Relaxed structures: GeSi3O8

In GeSi3O8, one Si atom in 12 (site 1 of 2) was replaced by B, Ag or Bi. All runs used one cell of 48 atoms, in which the atoms and the lattice relaxed.

B substituting for Si (site 1 of 2) in GeSi3O8 (Cmmm), 1 in 12, spin-polarized, relaxed in PBEsol (VASP):
48
Lattice="0.0146 6.0177 -5.446 0.0146 6.0177 5.446 6.0785 0.0148 5.446" pbc="T T T"
O 1.144 6.028 -2.772
Si 0.055 6.015 -1.391
O 3.03 7.192 -1.355
O 3.018 4.826 -1.31
O 0.024 7.819 -1.31
O 1.857 3.008 -0.011
O 1.173 6.008 -0.011
Si 3.04 6.035 -0.011
O 4.829 6.012 -0.011
Si 0.054 9.023 -0.011
O 1.872 8.984 -0.011
Si 3.029 3.056 1.326
O 3.018 4.826 1.288
Si 6.065 6.02 1.3
O 3.03 7.192 1.333
O 0.024 7.819 1.289
Si 0.055 6.015 1.37
Si 3.048 9.026 1.351
O 1.896 2.94 2.668
O 4.17 2.978 2.683
O 4.971 6.019 2.716
O 4.185 8.995 2.742
Ge 6.084 9.029 2.708
Ge 3.048 5.946 2.797
O 1.144 6.028 2.751
O 1.911 8.958 2.757
O 6.042 1.834 4.143
Si 3.033 3.008 4.074
O 6.069 4.225 4.141
O 3.038 4.716 4.078
Si 3.044 9.074 4.099
O 6.094 10.212 4.132
O 3.158 7.213 4.221
O 4.209 2.981 5.435
Si 6.057 3.021 5.435
O 1.066 6.027 5.435
O 4.915 6.088 5.435
B 3.666 6.721 5.435
O 4.238 9.043 5.435
O 3.158 7.213 6.65
O 6.042 1.834 6.728
O 6.069 4.225 6.73
O 6.094 10.212 6.738
O 3.038 4.716 6.793
Ge 3.048 5.946 8.074
O 4.971 6.019 8.155
Ge 6.084 9.029 8.163
Si 6.065 6.02 9.571

Ag substituting for Si (site 1 of 2) in GeSi3O8 (Cmmm), 1 in 12, spin-polarized, relaxed in PBEsol (VASP):
{"group": "Fmmm", "cell": {"a": 11.033, "b": 12.075, "c": 12.232}, "sites": [["Ag", "4b", 0, 0, 0.5], ["Ge", "8f", 0.25, 0.25, 0.25], ["Ge", "8g", 0.2461, 0, 0], ["O", "8i", 0, 0, 0.1474], ["O", "8i", 0, 0, 0.3314], ["O", "16j", 0.25, 0.25, 0.093], ["O", "16m", 0, 0.2481, 0.4042], ["O", "16n", 0.2494, 0, 0.3424], ["O", "16o", 0.1182, 0.0991, 0], ["O", "16o", 0.1338, 0.1054, 0.5], ["O", "32p", 0.1196, 0.1516, 0.2476], ["Si", "4a", 0, 0, 0], ["Si", "8c", 0, 0.25, 0.25], ["Si", "16n", 0.1238, 0, 0.2452], ["Si", "16o", 0.1235, 0.2477, 0]]}

Bi substituting for Si (site 1 of 2) in GeSi3O8 (Cmmm), 1 in 12, spin-polarized, relaxed in PBEsol (VASP):
{"group": "Fmmm", "cell": {"a": 11.159, "b": 12.126, "c": 12.314}, "sites": [["Bi", "4b", 0, 0, 0.5], ["Ge", "8f", 0.25, 0.25, 0.25], ["Ge", "8g", 0.2416, 0, 0], ["O", "8i", 0, 0, 0.1448], ["O", "8i", 0, 0, 0.3262], ["O", "16j", 0.25, 0.25, 0.0945], ["O", "16m", 0, 0.2449, 0.4051], ["O", "16n", 0.2495, 0, 0.3422], ["O", "16o", 0.1165, 0.0995, 0], ["O", "16o", 0.1446, 0.109, 0.5], ["O", "32p", 0.1191, 0.1516, 0.2464], ["Si", "4a", 0, 0, 0], ["Si", "8c", 0, 0.25, 0.25], ["Si", "16n", 0.124, 0, 0.2417], ["Si", "16o", 0.1256, 0.2475, 0]]}

Bi substituting for Si (site 1 of 2) in GeSi3O8 (Cmmm), 1 in 12, spin-polarized, relaxed in r2SCAN (VASP):
{"group": "Fmmm", "cell": {"a": 11.141, "b": 12.102, "c": 12.288}, "sites": [["Bi", "4b", 0, 0, 0.5], ["Ge", "8f", 0.25, 0.25, 0.25], ["Ge", "8g", 0.2415, 0, 0], ["O", "8i", 0, 0, 0.1444], ["O", "8i", 0, 0, 0.3257], ["O", "16j", 0.25, 0.25, 0.0945], ["O", "16m", 0, 0.2449, 0.405], ["O", "16n", 0.2499, 0, 0.3421], ["O", "16o", 0.1161, 0.0999, 0], ["O", "16o", 0.1446, 0.1095, 0.5], ["O", "32p", 0.1188, 0.1515, 0.2464], ["Si", "4a", 0, 0, 0], ["Si", "8c", 0, 0.25, 0.25], ["Si", "16n", 0.1238, 0, 0.2415], ["Si", "16o", 0.1256, 0.2475, 0]]}
